Relaxed structures: Tl2PbI4

In Tl2PbI4, a fraction x of the Tl atoms was replaced by K. Every composition used one cell of 7 atoms with 2 of these sites, and the atoms and the lattice relaxed.

Tl2PbI4 (C2/m), relaxed in N12 (VASP):
{"group": "C2/m", "cell": {"a": 15.927, "b": 4.603, "c": 10.008, "beta": 121.99}, "sites": [["I", "4i", 0.0495, 0, 0.3546], ["I", "4i", 0.1641, 0.5, 0.0806], ["Pb", "2a", 0, 0, 0], ["Tl", "4i", 0.1267, 0.5, 0.6985]]}

Tl2PbI4 (C2/m), relaxed in PBE0 (our DFT code):
{"group": "C2/m", "cell": {"a": 15.826, "b": 4.638, "c": 10.047, "beta": 121.47}, "sites": [["I", "4i", 0.0511, 0, 0.354], ["I", "4i", 0.1641, 0.5, 0.0789], ["Pb", "2a", 0, 0, 0], ["Tl", "4i", 0.1286, 0.5, 0.6959]]}

Tl2PbI4 (C2/m), relaxed in AM05 (SIESTA):
{"group": "C2/m", "cell": {"a": 15.586, "b": 4.584, "c": 9.963, "beta": 120.95}, "sites": [["I", "4i", 0.0529, 0, 0.357], ["I", "4i", 0.1661, 0.5, 0.0741], ["Pb", "2a", 0, 0, 0], ["Tl", "4i", 0.1278, 0.5, 0.6926]]}

KTlPbI4 (Cm), relaxed in PBEsol (our DFT code):
{"group": "Cm", "cell": {"a": 15.248, "b": 4.551, "c": 9.811, "beta": 121.19}, "sites": [["I", "2a", 0.0527, 0, 0.3578], ["I", "2a", 0.1699, 0.5, 0.0796], ["I", "2a", 0.3341, 0, 0.9294], ["I", "2a", 0.4387, 0.5, 0.6375], ["K", "2a", 0.1353, 0.5, 0.6849], ["Pb", "2a", 0.0016, 0, 0.9977], ["Tl", "2a", 0.3677, 0, 0.3131]]}

KTlPbI4 (Cm), relaxed in r2SCAN (our DFT code):
{"group": "Cm", "cell": {"a": 15.593, "b": 4.64, "c": 9.978, "beta": 121.7}, "sites": [["I", "2a", 0.0561, 0, 0.3602], ["I", "2a", 0.1669, 0.5, 0.0796], ["I", "2a", 0.3337, 0, 0.9239], ["I", "2a", 0.4395, 0.5, 0.64], ["K", "2a", 0.1344, 0.5, 0.6869], ["Pb", "2a", 0.0007, 0, 0.998], ["Tl", "2a", 0.3686, 0, 0.3114]]}

KTlPbI4 (Cm), relaxed in N12 (VASP):
{"group": "Cm", "cell": {"a": 15.981, "b": 4.618, "c": 10.002, "beta": 121.94}, "sites": [["I", "2a", 0.0463, 0, 0.3549], ["I", "2a", 0.1636, 0.5, 0.0821], ["I", "2a", 0.3364, 0, 0.9218], ["I", "2a", 0.4482, 0.5, 0.646], ["K", "2a", 0.1347, 0.5, 0.6933], ["Pb", "2a", 0.0009, 0, 0.9964], ["Tl", "2a", 0.3699, 0, 0.3056]]}

KTlPbI4 (Cm), relaxed in BLYP (VASP):
{"group": "Cm", "cell": {"a": 16.769, "b": 4.87, "c": 10.607, "beta": 122.09}, "sites": [["I", "2a", 0.0414, 0, 0.3543], ["I", "2a", 0.1577, 0.5, 0.0889], ["I", "2a", 0.3349, 0, 0.9107], ["I", "2a", 0.4597, 0.5, 0.6679], ["K", "2a", 0.1328, 0.5, 0.7072], ["Pb", "2a", 0.0013, 0, 0.995], ["Tl", "2a", 0.3723, 0, 0.2759]]}

KTlPbI4 (Cm), relaxed in PBE0 (our DFT code):
{"group": "Cm", "cell": {"a": 15.888, "b": 4.647, "c": 10.017, "beta": 121.63}, "sites": [["I", "2a", 0.0498, 0, 0.3567], ["I", "2a", 0.1638, 0.5, 0.0804], ["I", "2a", 0.3361, 0, 0.9222], ["I", "2a", 0.4455, 0.5, 0.6449], ["K", "2a", 0.1356, 0.5, 0.6907], ["Pb", "2a", 0.0007, 0, 0.9972], ["Tl", "2a", 0.3686, 0, 0.308]]}

KTlPbI4 (Cm), relaxed in AM05 (SIESTA):
{"group": "Cm", "cell": {"a": 15.526, "b": 4.619, "c": 9.951, "beta": 120.56}, "sites": [["I", "2a", 0.0491, 0, 0.3553], ["I", "2a", 0.1664, 0.5, 0.0739], ["I", "2a", 0.3359, 0, 0.9317], ["I", "2a", 0.4432, 0.5, 0.6422], ["K", "2a", 0.1365, 0.5, 0.6856], ["Pb", "2a", 0.0014, 0, 0.9978], ["Tl", "2a", 0.3675, 0, 0.3134]]}

K2PbI4 (C2/m), relaxed in BLYP (VASP):
{"group": "C2/m", "cell": {"a": 16.756, "b": 4.822, "c": 10.33, "beta": 122.45}, "sites": [["I", "4i", 0.0468, 0, 0.3531], ["I", "4i", 0.1622, 0.5, 0.086], ["K", "4i", 0.1373, 0.5, 0.6945], ["Pb", "2a", 0, 0, 0]]}

K2PbI4 (C2/m), relaxed in PBE0 (our DFT code):
{"group": "C2/m", "cell": {"a": 15.897, "b": 4.665, "c": 9.99, "beta": 121.35}, "sites": [["I", "4i", 0.0529, 0, 0.3564], ["I", "4i", 0.1631, 0.5, 0.0773], ["K", "4i", 0.1384, 0.5, 0.6875], ["Pb", "2a", 0, 0, 0]]}

K2PbI4 (C2/m), relaxed in AM05 (SIESTA):
{"group": "C2/m", "cell": {"a": 15.474, "b": 4.66, "c": 9.936, "beta": 119.95}, "sites": [["I", "4i", 0.0539, 0, 0.3564], ["I", "4i", 0.1639, 0.5, 0.0679], ["K", "4i", 0.1405, 0.5, 0.6823], ["Pb", "2a", 0, 0, 0]]}
